Relaxed structures: Ti3TaSi8

The amount of Sb in Ti3TaSi8 was varied, by putting it in place of one Si atom (next to 4 Si, 1 Ta and 3 Ti) in cells of 36, 24 and 12 atoms. In each cell the atoms and the lattice relaxed.

Ti3TaSi8 (Amm2), relaxed in PBE (VASP):
{"group": "Amm2", "cell": {"a": 7.19, "b": 3.546, "c": 13.648}, "sites": [["Si", "2a", 0, 0, 0.4376], ["Si", "2a", 0, 0, 0.7544], ["Si", "2b", 0.5, 0, 0.4393], ["Si", "2b", 0.5, 0, 0.75], ["Si", "4c", 0.2524, 0, 0.2514], ["Si", "4c", 0.2529, 0, 0.5564], ["Ta", "2a", 0, 0, 0.1058], ["Ti", "2b", 0.5, 0, 0.1044], ["Ti", "4c", 0.2502, 0, 0.8965]]}

Sb substituting for Si (next to 4 Si, 1 Ta and 3 Ti) in Ti3TaSi8 (Amm2), 4.17% Sb, relaxed in PBE (VASP):
36
Lattice="-7.2366 3.5759 0.0005 -0.0003 -5.3653 -6.8771 -0.0012 -5.3652 6.877" pbc="T T T"
Si -3.606 -3.59 -6.047
Ti -5.426 -1.839 -5.483
Ti -1.8 -5.368 -5.439
Si -0.059 -5.46 -3.501
Si -5.401 -3.584 -3.457
Si -1.784 -3.619 -3.458
Si -3.621 -5.367 -3.441
Si -3.51 -1.897 -3.433
Ta -7.231 -3.578 -1.463
Ti -3.626 -7.154 -1.44
Ti -3.612 -3.58 -1.438
Ta -0.055 -3.579 -1.416
Ti -3.569 0.002 -1.401
Si -1.829 -8.93 -0.787
Si -5.411 -5.367 -0.808
Si -1.832 -5.379 -0.786
Si -1.833 -1.787 -0.756
Si -5.412 -1.785 -0.742
Si -5.417 1.784 -0.743
Si -0.003 -8.941 0.805
Si -3.622 -5.367 0.779
Si -3.616 -1.775 0.843
Si -0.019 -5.351 0.856
Si -0.01 -1.804 0.864
Ti -1.814 -7.155 1.429
Ti -1.828 -3.574 1.441
Ti -5.435 -3.528 1.395
Ti -5.426 -0.001 1.443
Si -0.098 -7.062 3.384
Sb -5.393 -5.366 3.42
Si -1.863 -5.332 3.423
Si -0.002 -3.577 3.382
Si -3.543 -3.466 3.44
Si -5.422 -1.782 3.421
Si -1.82 -1.779 3.425
Ta -0.01 -5.363 5.417

Sb substituting for Si (next to 4 Si, 1 Ta and 3 Ti) in Ti3TaSi8 (Amm2), 6.25% Sb, relaxed in PBE (VASP):
24
Lattice="0.0007 -1.7976 -6.8979 0.0001 -7.1874 -0.0008 -7.2616 3.5938 0.0011" pbc="T T T"
Si -3.62 -3.593 -6.073
Si -0.011 -3.597 -6.076
Si -3.625 -0.001 -6.101
Si -0.018 -7.184 -6.05
Ti -1.823 -5.39 -5.452
Ti -5.45 -5.337 -5.495
Ti -5.447 -1.85 -5.491
Ti -1.817 -1.798 -5.454
Si -0.08 -5.498 -3.508
Si -5.429 -3.593 -3.464
Si -1.748 -3.594 -3.471
Si -0.08 -1.691 -3.506
Sb -5.411 -0.001 -3.471
Si -1.901 -0.001 -3.462
Si -3.537 -5.272 -3.446
Si -3.536 -1.916 -3.446
Ta -0.01 -7.189 -1.463
Ti -3.622 -3.594 -1.436
Ta -0.046 -3.593 -1.421
Ti -3.59 -0.001 -1.407
Si -1.833 -5.392 -0.783
Si -5.435 -1.803 -0.757
Si -1.84 -1.796 -0.781
Si -5.435 1.803 -0.759

Sb substituting for Si (next to 4 Si, 1 Ta and 3 Ti) in Ti3TaSi8 (Amm2), 12.5% Sb, relaxed in PBE (VASP):
12
Lattice="0 3.6263 0 -0.0109 -1.8131 -6.9154 -7.4197 0 -0.0117" pbc="T T T"
Si -3.715 0 -6.138
Si -0.045 0 -6.101
Ti -5.6 1.813 -5.584
Ti -1.877 1.813 -5.47
Sb -5.528 0 -3.484
Si -1.861 0 -3.487
Si -0.179 1.813 -3.489
Si -3.5 1.813 -3.41
Ti -3.631 0 -1.416
Ta -0.076 0 -1.429
Si -5.566 1.813 -0.759
Si -1.877 1.813 -0.777
